Relaxed structures: IrCo3Si4

The amount of Ni in IrCo3Si4 was varied, by putting it in place of one Co atom in cells of 32 and 16 atoms. In each cell the atoms and the lattice relaxed.

Ni substituting for Co in IrCo3Si4 (R3), 8.33% Ni, relaxed in r2SCAN:
32
Lattice="-6.3451 -3.6571 2.5968 -6.3531 3.6673 -2.6017 0.0049 -7.3227 -2.5969" pbc="T T T"
Si -9.542 -5.487 -2.605
Si -3.167 -5.489 -2.596
Si -6.353 0.015 -2.593
Ir -6.363 -3.658 -2.399
Si -11.122 -7.49 -1.753
Si -4.776 -7.492 -1.759
Si -6.95 -5.898 -1.775
Si -0.633 -5.887 -1.757
Si -10.461 -3.09 -1.767
Si -4.11 -3.093 -1.764
Si -7.955 -1.97 -1.778
Si -7.295 2.399 -1.751
Si -3.836 -0.37 -1.745
Co -5.412 -9.719 -0.892
Co -8.873 -6.896 -0.911
Co -2.54 -6.93 -0.899
Co -11.076 -5.307 -0.906
Co -4.729 -5.314 -0.912
Ni -8.579 -4.228 -0.89
Co -2.245 -4.226 -0.915
Co -12.067 -1.431 -0.896
Co -5.727 -1.427 -0.908
Co -7.918 0.188 -0.908
Co -5.412 1.283 -0.91
Si -6.309 -3.651 0.023
Ir -6.343 -7.328 0.175
Ir -9.52 -1.828 0.165
Ir -3.183 -1.826 0.174
Si -3.805 -4.047 0.837
Si -7.285 -1.273 0.834
Si -7.938 -5.685 0.87
Co -7.911 -3.504 1.673

Ni substituting for Co in IrCo3Si4 (R3), 8.33% Ni, relaxed in PBEsol:
32
Lattice="-6.3439 -3.6561 2.5954 -6.3527 3.6673 -2.6009 0.0053 -7.3218 -2.5958" pbc="T T T"
Si -9.539 -5.486 -2.605
Si -3.165 -5.488 -2.595
Si -6.351 0.015 -2.592
Ir -6.363 -3.657 -2.4
Si -11.118 -7.491 -1.752
Si -4.774 -7.494 -1.756
Si -6.948 -5.894 -1.772
Si -0.63 -5.884 -1.755
Si -10.464 -3.087 -1.766
Si -4.113 -3.092 -1.763
Si -7.952 -1.972 -1.775
Si -3.833 -0.369 -1.743
Si -7.297 2.4 -1.75
Co -5.409 -9.714 -0.893
Co -8.87 -6.897 -0.912
Co -2.538 -6.931 -0.899
Co -11.077 -5.305 -0.907
Co -4.731 -5.314 -0.913
Ni -8.577 -4.223 -0.892
Co -2.244 -4.222 -0.915
Co -12.063 -1.431 -0.898
Co -5.724 -1.429 -0.908
Co -7.92 0.188 -0.908
Co -5.411 1.286 -0.911
Si -6.309 -3.651 0.021
Ir -6.342 -7.327 0.175
Ir -9.519 -1.829 0.164
Ir -3.181 -1.825 0.173
Si -3.802 -4.043 0.838
Si -7.288 -1.273 0.835
Si -7.935 -5.686 0.87
Co -7.912 -3.502 1.671

Ni substituting for Co in IrCo3Si4 (R3), 8.33% Ni, relaxed in r2SCAN+rVV10:
32
Lattice="-6.3319 -3.6492 2.5924 -6.3403 3.6596 -2.5981 0.0048 -7.3069 -2.5926" pbc="T T T"
Si -9.522 -5.475 -2.602
Si -3.16 -5.477 -2.592
Si -6.34 0.015 -2.589
Ir -6.35 -3.65 -2.398
Si -11.099 -7.473 -1.75
Si -4.766 -7.475 -1.756
Si -6.937 -5.885 -1.771
Si -0.632 -5.874 -1.754
Si -10.439 -3.084 -1.765
Si -4.102 -3.087 -1.762
Si -7.938 -1.965 -1.775
Si -3.829 -0.37 -1.742
Si -7.28 2.393 -1.749
Co -5.399 -9.698 -0.89
Co -8.857 -6.883 -0.909
Co -2.536 -6.917 -0.897
Co -11.055 -5.293 -0.905
Co -4.72 -5.301 -0.91
Ni -8.559 -4.218 -0.888
Co -2.239 -4.217 -0.913
Co -12.043 -1.429 -0.895
Co -5.717 -1.426 -0.906
Co -7.903 0.19 -0.906
Co -5.4 1.28 -0.908
Si -6.296 -3.644 0.022
Ir -6.33 -7.312 0.173
Ir -9.5 -1.824 0.163
Ir -3.176 -1.822 0.172
Si -3.798 -4.038 0.836
Si -7.27 -1.271 0.833
Si -7.921 -5.672 0.868
Co -7.895 -3.494 1.671

Ni substituting for Co in IrCo3Si4 (R3), 16.7% Ni, relaxed in r2SCAN:
16
Lattice="-6.3538 0.0062 -0.0103 3.1716 5.4879 0.001 3.1667 1.8312 -5.2048" pbc="T T T"
Ir 3.139 5.487 -4.999
Si -1.613 1.692 -4.385
Si 2.547 3.247 -4.391
Si -0.96 6.049 -4.376
Co 0.633 2.26 -3.522
Co -1.561 3.861 -3.507
Ni 0.935 4.916 -3.49
Si 3.2 5.496 -2.581
Ir -3.181 1.824 -2.459
Si -0.946 2.396 -1.77
Si 1.573 3.462 -1.731
Si -0.662 5.112 -1.742
Co 0.932 1.277 -0.911
Co -2.564 4.042 -0.896
Co 1.597 5.642 -0.935
Si -3.194 1.839 -0.018

Ni substituting for Co in IrCo3Si4 (R3), 16.7% Ni, relaxed in PBEsol:
16
Lattice="-6.3528 0.0075 -0.0099 3.1699 5.4862 0.001 3.1661 1.8299 -5.2032" pbc="T T T"
Ir 3.137 5.485 -5
Si -1.611 1.689 -4.38
Si 2.548 3.249 -4.386
Si -0.965 6.05 -4.373
Co 0.633 2.257 -3.521
Co -1.563 3.86 -3.507
Ni 0.935 4.918 -3.491
Si 3.198 5.493 -2.581
Ir -3.18 1.823 -2.458
Si -0.949 2.396 -1.768
Si 1.574 3.46 -1.73
Si -0.661 5.112 -1.74
Co 0.932 1.279 -0.911
Co -2.563 4.04 -0.896
Co 1.593 5.641 -0.934
Si -3.191 1.838 -0.018

Ni substituting for Co in IrCo3Si4 (R3), 16.7% Ni, relaxed in r2SCAN+rVV10:
16
Lattice="-6.3396 0.0057 -0.0102 3.1649 5.4766 0.0011 3.1598 1.8274 -5.1972" pbc="T T T"
Ir 3.133 5.475 -4.994
Si -1.608 1.689 -4.378
Si 2.541 3.24 -4.384
Si -0.957 6.035 -4.369
Co 0.63 2.254 -3.516
Co -1.558 3.853 -3.501
Ni 0.936 4.906 -3.485
Si 3.193 5.485 -2.578
Ir -3.174 1.819 -2.457
Si -0.943 2.39 -1.766
Si 1.569 3.456 -1.728
Si -0.661 5.101 -1.739
Co 0.931 1.274 -0.909
Co -2.558 4.032 -0.894
Co 1.593 5.632 -0.933
Si -3.186 1.834 -0.019
